Computed properties of Mo4Cr2CN5 (P3m1)

The starting structure is that of MoN (P6_3/mmc), with 1/3 of the Mo replaced by Cr and 1/6 of the N replaced by C in one ordered arrangement.

Method
The geometry is from PBEsol (VASP, 520 eV cutoff) under symmetry constraints. Values from the machine-learned potential SevenNet-0 follow a separate relaxation.

Computing times, on virtual CPUs of a shared server
Method | k-points | One run
PBEsol (VASP) | 12×12×2 | 5.3 min on 1 CPU
r2SCAN (VASP) | 12×12×2 | 8 min on 4 CPUs
SevenNet-0 | n/a | under 1 s on 1 CPU
One run is the wall time to compute the 12-atom cell from scratch, at fixed geometry with those k-points, plus any analysis of its bands, orbitals and charges, which differs between methods.

A machine-learned potential finds that this structure, once disturbed, distorts and gains at least 7 meV per atom. The density of states is a broadened average over interpolated bands, and can be 20% or more from the value at the Fermi level itself. The properties listed below are for a state with no moment on Cr. The formation energy's elemental references include diamond-cubic C.

Structure
data_Mo4Cr2CN5
_symmetry_space_group_name_H-M 'P3m1'
_symmetry_Int_Tables_number 156
_cell_length_a 2.794
_cell_length_b 2.794
_cell_length_c 16.407
_cell_angle_alpha 90
_cell_angle_beta 90
_cell_angle_gamma 120
loop_
_atom_site_label
_atom_site_fract_x
_atom_site_fract_y
_atom_site_fract_z
C1 0 0 0.7349
N1 0 0 0.0841
N2 0.6667 0.3333 0.2575
N3 0 0 0.4313
N4 0.6667 0.3333 0.5817
N5 0.6667 0.3333 0.9108
Cr1 0.3333 0.6667 0.5062
Cr2 0.3333 0.6667 0.6591
Mo1 0.3333 0.6667 0.9971
Mo2 0.3333 0.6667 0.1706
Mo3 0.3333 0.6667 0.3442
Mo4 0.3333 0.6667 0.8226

Stability
At 0 K, SevenNet-0 finds it unstable, with imaginary vibration at the zone centre (down to 142i cm⁻¹).

Properties
Formation energy (eV/atom): PBEsol gives −0.546, SevenNet-0 gives −0.381
Volume per atom (Å³): PBEsol gives 9.24, SevenNet-0 gives 9.78
Density of states within 0.4 eV of E_F (states/eV per atom): PBEsol gives 0.54

It has no band gap in PBEsol, and the states at the Fermi level are mainly Mo d and Cr d.